Relaxed structures: MnFe8Pt2Pd

In MnFe8Pt2Pd, every Fe atom was replaced by Co, Ni or Ru. Each began in the structure of MnFe8Pt2Pd, and the atoms and the lattice relaxed within its symmetry.

MnCo8Pt2Pd (Amm2), spin-polarized, relaxed in PBEsol:
{"group": "Amm2", "cell": {"a": 3.629, "b": 5.107, "c": 15.361}, "sites": [["Co", "2a", 0, 0, 0.5011], ["Co", "2a", 0, 0, 0.8321], ["Co", "4e", 0.5, 0.2411, 0.7534], ["Co", "4e", 0.5, 0.2418, 0.5797], ["Co", "4e", 0.5, 0.2488, 0.9169], ["Mn", "2a", 0, 0, 0.1666], ["Pd", "2a", 0, 0, 0.9988], ["Pt", "2a", 0, 0, 0.3352], ["Pt", "2a", 0, 0, 0.6662]]}

MnNi8Pt2Pd (Amm2), spin-polarized, relaxed in PBEsol:
{"group": "Amm2", "cell": {"a": 3.619, "b": 5.103, "c": 15.299}, "sites": [["Mn", "2a", 0, 0, 0.1665], ["Ni", "2a", 0, 0, 0.5001], ["Ni", "2a", 0, 0, 0.8333], ["Ni", "4e", 0.5, 0.2483, 0.5825], ["Ni", "4e", 0.5, 0.2485, 0.7508], ["Ni", "4e", 0.5, 0.2499, 0.4167], ["Pd", "2a", 0, 0, 0.9994], ["Pt", "2a", 0, 0, 0.3345], ["Pt", "2a", 0, 0, 0.666]]}

MnRu8Pt2Pd (Amm2), spin-polarized, not the ground state, relaxed in PBEsol:
{"group": "Amm2", "cell": {"a": 3.791, "b": 5.344, "c": 16.069}, "sites": [["Mn", "2a", 0, 0, 0.1669], ["Pd", "2a", 0, 0, 0.0002], ["Pt", "2a", 0, 0, 0.3338], ["Pt", "2a", 0, 0, 0.666], ["Ru", "2a", 0, 0, 0.5011], ["Ru", "2a", 0, 0, 0.8318], ["Ru", "4e", 0.5, 0.2475, 0.0841], ["Ru", "4e", 0.5, 0.2487, 0.2494], ["Ru", "4e", 0.5, 0.2499, 0.4167]]}

MnRu8Pt2Pd (Amm2), held on the lattice of MnFe8Pt2Pd, spin-polarized, relaxed in r2SCAN:
{"group": "Amm2", "cell": {"a": 3.961, "b": 5.199, "c": 15.529}, "sites": [["Mn", "2a", 0, 0, 0.1666], ["Pd", "2a", 0, 0, 0.0006], ["Pt", "2a", 0, 0, 0.3333], ["Pt", "2a", 0, 0, 0.6663], ["Ru", "2a", 0, 0, 0.5013], ["Ru", "2a", 0, 0, 0.832], ["Ru", "4e", 0.5, 0.2479, 0.7504], ["Ru", "4e", 0.5, 0.2494, 0.5828], ["Ru", "4e", 0.5, 0.2498, 0.4168]]}

MnRu8Pt2Pd (Amm2), held on the lattice of MnFe8Pt2Pd, spin-polarized, relaxed in PBEsol:
{"group": "Amm2", "cell": {"a": 3.798, "b": 5.134, "c": 15.398}, "sites": [["Mn", "2a", 0, 0, 0.1667], ["Pd", "2a", 0, 0, 0.0016], ["Pt", "2a", 0, 0, 0.3321], ["Pt", "2a", 0, 0, 0.6662], ["Ru", "2a", 0, 0, 0.5003], ["Ru", "2a", 0, 0, 0.8331], ["Ru", "4e", 0.5, 0.2464, 0.0844], ["Ru", "4e", 0.5, 0.2474, 0.2487], ["Ru", "4e", 0.5, 0.2496, 0.9168]]}
